Relaxed structures: Ba2LaTaO6

One point defect at a time was put into Ba2LaTaO6: O vacancy; Ta interstitial. The perfect cell has 30 atoms. Its lattice was held, and the atoms relaxed.

A neutral Ta interstitial in Ba2LaTaO6 (R-3), 30-atom cell, spin-polarized, relaxed in r2SCAN:
31
Lattice="-3.0781 -5.3314 0 -3.0781 5.3314 0 0 0 -14.8063" pbc="T T T"
Ba -3.021 -1.552 -13.661
O -4.521 1.59 -13.747
O -1.784 1.053 -13.539
O -2.603 3.705 -13.375
Ta -3.129 2.052 -12.428
Ba -3.245 -5.028 -11.527
O -3.572 0.353 -11.494
O -1.481 -2.218 -11.443
O -1.766 2.4 -10.906
La -3.44 -1.185 -9.776
O -5.513 0.093 -9.164
Ba -3.93 2.194 -9.111
Ta -1.093 1.298 -8.373
O -1.553 -0.853 -8.178
O -4.77 -2.15 -7.855
Ta -5.818 -0.415 -7.195
O -4.308 0.418 -6.347
O -0.961 0.986 -6.332
Ba -2.816 -1.837 -5.951
O -3.383 3.801 -5.698
La -2.818 1.716 -5.018
O -4.427 -2.305 -3.651
O -2.563 -0.152 -3.593
Ba -5.965 -0.032 -3.633
O -4.742 2.421 -3.479
Ta -2.928 -1.756 -2.471
O -4.239 -0.595 -1.4
O -3.402 -3.246 -1.275
O -1.44 -1.191 -1.255
Ba -2.982 1.869 -1.284
La -6.057 0.16 -0.09

A neutral Ta interstitial in Ba2LaTaO6 (R-3), 30-atom cell, spin-polarized, relaxed in PBE:
31
Lattice="-3.0931 -5.3574 0 -3.0931 5.3574 0 0 0 -14.8945" pbc="T T T"
O -4.534 1.606 -13.84
Ba -3.022 -1.561 -13.746
O -1.778 1.047 -13.611
O -2.586 3.731 -13.449
Ta -3.139 2.066 -12.503
Ba -3.267 -5.046 -11.586
O -3.601 0.362 -11.562
O -1.479 -2.21 -11.523
O -1.772 2.396 -10.944
La -3.472 -1.176 -9.842
O -5.538 0.119 -9.207
Ba -3.963 2.228 -9.183
Ta -1.11 1.323 -8.427
O -1.576 -0.83 -8.261
O -4.788 -2.147 -7.916
Ta -5.852 -0.418 -7.239
O -0.991 0.993 -6.387
O -4.362 0.388 -6.301
Ba -2.838 -1.85 -5.997
O -3.423 3.789 -5.76
La -2.838 1.715 -5.028
O -4.44 -2.304 -3.692
Ba -5.978 -0.052 -3.673
O -2.535 -0.158 -3.609
O -4.755 2.414 -3.488
Ta -2.934 -1.771 -2.485
O -4.259 -0.59 -1.416
O -3.434 -3.274 -1.289
Ba -2.996 1.872 -1.283
O -1.442 -1.215 -1.241
La -6.079 0.158 -0.092
